Relaxed structures: GaSiGe2

One point defect at a time was put into GaSiGe2: Ga vacancy (next to 3 Ga, 4 Ge and 3 Si); Ge interstitial. The perfect cell has 32 atoms. Its lattice was held, and the atoms relaxed.

GaSiGe2 (P1), relaxed in LDA (GPAW):
32
Lattice="-5.5027 7.0398 0.0317 5.5071 0.0345 7.0507 5.5203 7.0551 0.0225" pbc="T T T"
Ge 1.456 3.519 0.073
Ga 0.019 6.965 0.124
Ga 5.53 6.973 0.12
Ge 1.464 10.566 0.1
Ge 0.671 1.788 1.755
Si 2.13 5.234 1.783
Si -0.86 5.298 1.822
Si 4.652 5.306 1.818
Ge 0.68 8.836 1.782
Si 2.138 12.281 1.81
Ge -2.058 8.697 1.868
Ge 3.453 8.705 1.864
Ge -0.038 3.541 3.471
Ga 1.437 7.006 3.472
Ga 6.949 7.013 3.467
Ge -0.029 10.588 3.498
Ge 2.737 3.559 3.581
Si -1.287 6.94 3.597
Si 4.225 6.948 3.592
Ge 2.746 10.606 3.608
Si 3.421 5.342 5.23
Ge 4.81 1.693 5.27
Ga 0.679 5.264 5.314
Ga 6.19 5.271 5.31
Ge 4.819 8.741 5.297
Ge 2.026 8.804 5.343
Ge 7.537 8.812 5.339
Si 3.43 12.39 5.257
Ge 4.21 3.629 6.993
Ga 8.275 6.992 7.046
Ge 4.218 10.677 7.02
Ga 2.764 6.984 7.05

A neutral Ga vacancy (next to 3 Ga, 4 Ge and 3 Si) in GaSiGe2 (P1), 32-atom cell, relaxed in LDA (GPAW):
31
Lattice="-5.5027 7.0398 0.0317 5.5071 0.0345 7.0507 5.5203 7.0551 0.0225" pbc="T T T"
Ge 1.416 3.564 0.026
Ga 5.483 6.982 0.133
Ge 1.509 10.529 0.108
Ga 0.05 6.993 0.204
Ge 0.719 1.81 1.693
Si 2.137 5.225 1.764
Si -0.879 5.271 1.828
Si 4.649 5.287 1.812
Ge 0.678 8.881 1.841
Si 2.134 12.264 1.811
Ge -2.05 8.723 1.883
Ge 3.458 8.675 1.898
Ga 6.914 7.006 3.447
Ge 5.481 3.572 3.51
Ga 1.442 6.99 3.461
Ge 5.441 10.545 3.476
Ge 2.641 3.546 3.586
Si -1.275 6.944 3.584
Si 4.264 6.912 3.611
Ge 2.638 10.696 3.694
Si 3.361 5.342 5.177
Ge 4.808 1.694 5.264
Ga 0.687 5.247 5.335
Ge 4.846 8.692 5.308
Ge 2.02 8.818 5.344
Ge 7.535 8.768 5.343
Si 3.526 12.388 5.276
Ge 4.329 3.769 6.859
Ga 8.246 6.944 7.006
Ge 4.265 10.642 7.024
Ga 2.75 6.979 7.051

A neutral Ge interstitial in GaSiGe2 (P1), 32-atom cell, relaxed in LDA (GPAW):
33
Lattice="-5.5027 7.0398 0.0317 5.5071 0.0345 7.0507 5.5203 7.0551 0.0225" pbc="T T T"
Ge 1.525 3.414 0.147
Ga 5.599 7.051 0.13
Ge -1.329 10.687 0.139
Ga -2.658 6.979 0.17
Ga 0.03 7.015 0.191
Ge 1.535 10.522 0.181
Si 5.269 5.057 1.787
Ge 3.49 9.109 1.83
Ge 0.734 1.735 1.877
Si 1.757 5.139 1.929
Si -0.703 5.314 1.934
Ge -1.967 8.752 1.946
Ge 0.727 8.813 1.904
Si 2.186 12.287 1.89
Si 3.561 6.684 2.016
Ge 2.818 3.622 3.589
Ga 7.166 7.064 3.551
Ge 5.517 10.542 3.61
Ge 5.532 3.477 3.678
Si -1.235 6.954 3.656
Ga 1.386 7.065 3.68
Ge 2.724 10.647 3.746
Ge 4.613 6.82 4.213
Ge 7.577 8.938 5.315
Si 3.589 12.344 5.315
Ge 4.785 1.68 5.387
Ga 0.686 5.25 5.427
Si 3.26 5.235 5.45
Ga 6.372 5.23 5.433
Ge 2.137 8.749 5.414
Ge 4.873 8.931 5.52
Ga 8.112 6.969 6.792
Ge 4.384 3.711 7.047
